Relaxed structures: CdZn4Se4Te

Films of CdZn4Se4Te with (100) faces were cut to different thicknesses. Each has the bulk's composition, and bare surfaces. Indices refer to the conventional cell of the ordered crystal (I-4m2). The in-plane lattice was held at the bulk's, and all atoms relaxed.

CdZn4Se4Te (I-4m2), relaxed in PBEsol (VASP):
{"group": "I-4m2", "cell": {"a": 4.11, "c": 29.108}, "sites": [["Cd", "2b", 0, 0, 0.5], ["Se", "4f", 0, 0.5, 0.0559], ["Se", "4f", 0, 0.5, 0.6488], ["Te", "2c", 0, 0.5, 0.25], ["Zn", "4e", 0, 0, 0.1021], ["Zn", "4e", 0, 0, 0.3043]]}

The (100) surface of CdZn4Se4Te (I-4m2), 4.1 Å film, relaxed in r2SCAN (VASP):
20
Lattice="4.1343 0 0 0 29.2787 0 0 0 15.0551" pbc="T T F"
Te 0 7.058 6.116
Se 0 1.521 6.261
Se 0 18.832 6.31
Se 0 12.8 6.416
Se 0 24.579 6.398
Cd 2.067 0.29 7.195
Zn 2.067 5.971 7.183
Zn 2.067 11.842 7.241
Zn 2.067 17.904 7.19
Zn 2.067 23.638 7.256
Zn 0 8.999 7.8
Zn 0 26.481 7.814
Zn 0 3.265 7.865
Cd 0 14.929 7.86
Zn 0 20.61 7.872
Se 2.067 27.439 8.639
Se 2.067 4.192 8.745
Se 2.067 9.939 8.657
Se 2.067 16.16 8.794
Te 2.067 21.698 8.939

The (100) surface of CdZn4Se4Te (I-4m2), 4.1 Å film, relaxed in PBEsol (VASP):
20
Lattice="4.1101 0 0 0 29.1081 0 0 0 15.0551" pbc="T T F"
Te 0 7.023 6.08
Se 0 1.499 6.294
Se 0 18.753 6.304
Se 0 12.716 6.385
Se 0 24.427 6.398
Cd 2.055 0.277 7.234
Zn 2.055 5.943 7.16
Zn 2.055 11.762 7.232
Zn 2.055 17.814 7.183
Zn 2.055 23.496 7.28
Zn 0 8.942 7.775
Cd 0 14.831 7.821
Zn 0 26.316 7.823
Zn 0 3.26 7.873
Zn 0 20.497 7.895
Se 2.055 9.873 8.657
Se 2.055 27.27 8.67
Se 2.055 4.199 8.752
Se 2.055 16.053 8.761
Te 2.055 21.578 8.975

The (100) surface of CdZn4Se4Te (I-4m2), 6.2 Å film, relaxed in r2SCAN (VASP):
30
Lattice="4.1343 0 0 0 29.2787 0 0 0 17.1102" pbc="T T F"
Te 0 7.357 6.223
Se 0 12.903 6.275
Se 0 1.7 6.369
Se 0 18.897 6.416
Se 0 24.923 6.401
Cd 2.067 0.267 6.874
Zn 2.067 6.049 6.942
Zn 2.067 11.831 6.899
Zn 2.067 23.789 6.903
Zn 2.067 17.783 6.954
Zn 0 2.829 8.555
Se 2.067 4.26 8.555
Zn 0 8.632 8.555
Se 2.067 10.068 8.555
Cd 0 14.279 8.555
Se 2.067 15.975 8.555
Zn 0 20.119 8.555
Te 2.067 21.775 8.555
Zn 0 26.117 8.555
Se 2.067 27.53 8.555
Cd 2.067 0.267 10.236
Zn 2.067 6.049 10.168
Zn 2.067 11.831 10.211
Zn 2.067 17.783 10.157
Zn 2.067 23.789 10.207
Se 0 1.7 10.742
Se 0 18.897 10.694
Se 0 24.923 10.71
Se 0 12.903 10.836
Te 0 7.357 10.887

The (100) surface of CdZn4Se4Te (I-4m2), 6.2 Å film, relaxed in PBEsol (VASP):
30
Lattice="4.1101 0 0 0 29.1081 0 0 0 17.1102" pbc="T T F"
Te 0 7.318 6.231
Se 0 12.844 6.28
Se 0 1.687 6.37
Se 0 18.802 6.416
Se 0 24.788 6.398
Cd 2.055 0.27 6.911
Zn 2.055 11.771 6.925
Zn 2.055 23.654 6.925
Zn 2.055 6.015 6.969
Zn 2.055 17.687 6.978
Zn 0 2.792 8.555
Se 2.055 4.214 8.555
Zn 0 8.567 8.555
Se 2.055 9.994 8.555
Cd 0 14.188 8.555
Se 2.055 15.868 8.555
Zn 0 19.997 8.555
Te 2.055 21.64 8.555
Zn 0 25.947 8.555
Se 2.055 27.357 8.555
Zn 2.055 6.015 10.141
Zn 2.055 17.687 10.132
Cd 2.055 0.27 10.199
Zn 2.055 11.771 10.185
Zn 2.055 23.654 10.186
Se 0 1.687 10.74
Se 0 18.802 10.694
Se 0 24.788 10.712
Se 0 12.844 10.83
Te 0 7.318 10.879

The (100) surface of CdZn4Se4Te (I-4m2), 8.2 Å film, relaxed in r2SCAN (VASP):
40
Lattice="4.1343 0 0 0 29.2787 0 0 0 19.1654" pbc="T T F"
Se 0 18.775 6.181
Se 0 25.055 6.156
Se 0 12.722 6.309
Se 0 1.863 6.426
Te 0 7.322 6.45
Zn 2.067 23.94 6.699
Zn 2.067 17.767 6.91
Cd 2.067 0.462 7.054
Zn 2.067 11.76 7.113
Zn 2.067 6.091 7.318
Zn 0 20.245 8.114
Te 2.067 21.862 8.241
Cd 0 14.382 8.34
Zn 0 26.229 8.287
Se 2.067 27.595 8.512
Zn 0 2.934 8.588
Se 2.067 16.038 8.576
Zn 0 8.701 8.678
Se 2.067 4.301 8.907
Se 2.067 10.105 8.86
Se 0 18.94 10.259
Se 0 24.744 10.306
Zn 2.067 23.34 10.488
Se 0 1.399 10.589
Zn 2.067 17.574 10.577
Se 0 12.955 10.654
Cd 2.067 29.021 10.826
Te 0 7.222 10.924
Zn 2.067 11.59 10.879
Zn 2.067 5.605 11.052
Zn 0 20.73 11.847
Cd 0 15.101 12.111
Zn 0 26.399 12.053
Zn 0 3.128 12.255
Zn 0 9.301 12.466
Se 2.067 16.502 12.74
Te 2.067 21.962 12.715
Se 2.067 27.362 12.857
Se 2.067 4.136 12.984
Se 2.067 10.415 13.01

The (100) surface of CdZn4Se4Te (I-4m2), 8.2 Å film, relaxed in PBEsol (VASP):
40
Lattice="4.1101 0 0 0 29.1081 0 0 0 19.1654" pbc="T T F"
Se 0 18.683 6.183
Se 0 24.909 6.161
Se 0 12.669 6.316
Se 0 1.837 6.432
Te 0 7.283 6.451
Zn 2.055 23.798 6.737
Zn 2.055 17.676 6.934
Cd 2.055 0.454 7.09
Zn 2.055 11.712 7.143
Zn 2.055 6.062 7.341
Zn 0 20.124 8.124
Cd 0 14.299 8.349
Te 2.055 21.73 8.272
Zn 0 26.066 8.29
Se 2.055 27.425 8.529
Zn 0 2.904 8.589
Se 2.055 15.941 8.583
Zn 0 8.648 8.668
Se 2.055 4.266 8.913
Se 2.055 10.041 8.864
Se 0 18.82 10.252
Se 0 24.595 10.301
Zn 2.055 23.202 10.498
Se 0 1.387 10.582
Se 0 12.871 10.636
Zn 2.055 17.458 10.577
Cd 2.055 28.853 10.816
Te 0 7.176 10.894
Zn 2.055 11.512 10.875
Zn 2.055 5.57 11.042
Zn 0 20.616 11.824
Zn 0 26.266 12.023
Cd 0 15.008 12.075
Zn 0 3.122 12.231
Zn 0 9.244 12.428
Se 2.055 16.391 12.733
Te 2.055 21.837 12.714
Se 2.055 27.223 12.85
Se 2.055 4.129 12.983
Se 2.055 10.355 13.004
